Relaxed structures: KBeSb

In KBeSb, every Be atom was replaced by Sr, Ba or Hg. Each began in the structure of KBeSb, and the atoms and the lattice relaxed within its symmetry.

KBeSb (P63/mmc), relaxed in r2SCAN (VASP):
{"group": "P6_3/mmc", "cell": {"a": 4.222, "c": 10.806}, "sites": [["Be", "2c", "1/3", "2/3", 0.25], ["K", "2a", 0, 0, 0], ["Sb", "2d", "1/3", "2/3", 0.75]]}

KBeSb (P63/mmc), relaxed in rVV10 (Quantum ESPRESSO):
{"group": "P6_3/mmc", "cell": {"a": 4.231, "c": 10.681}, "sites": [["Be", "2c", "1/3", "2/3", 0.25], ["K", "2a", 0, 0, 0], ["Sb", "2d", "1/3", "2/3", 0.75]]}

KHgSb (P63/mmc), relaxed in r2SCAN (VASP):
{"group": "P6_3/mmc", "cell": {"a": 4.839, "c": 10.255}, "sites": [["Hg", "2c", "1/3", "2/3", 0.25], ["K", "2a", 0, 0, 0], ["Sb", "2d", "1/3", "2/3", 0.75]]}

KHgSb (P63/mmc), relaxed in rVV10 (Quantum ESPRESSO):
{"group": "P6_3/mmc", "cell": {"a": 4.932, "c": 9.889}, "sites": [["Hg", "2c", "1/3", "2/3", 0.25], ["K", "2a", 0, 0, 0], ["Sb", "2d", "1/3", "2/3", 0.75]]}
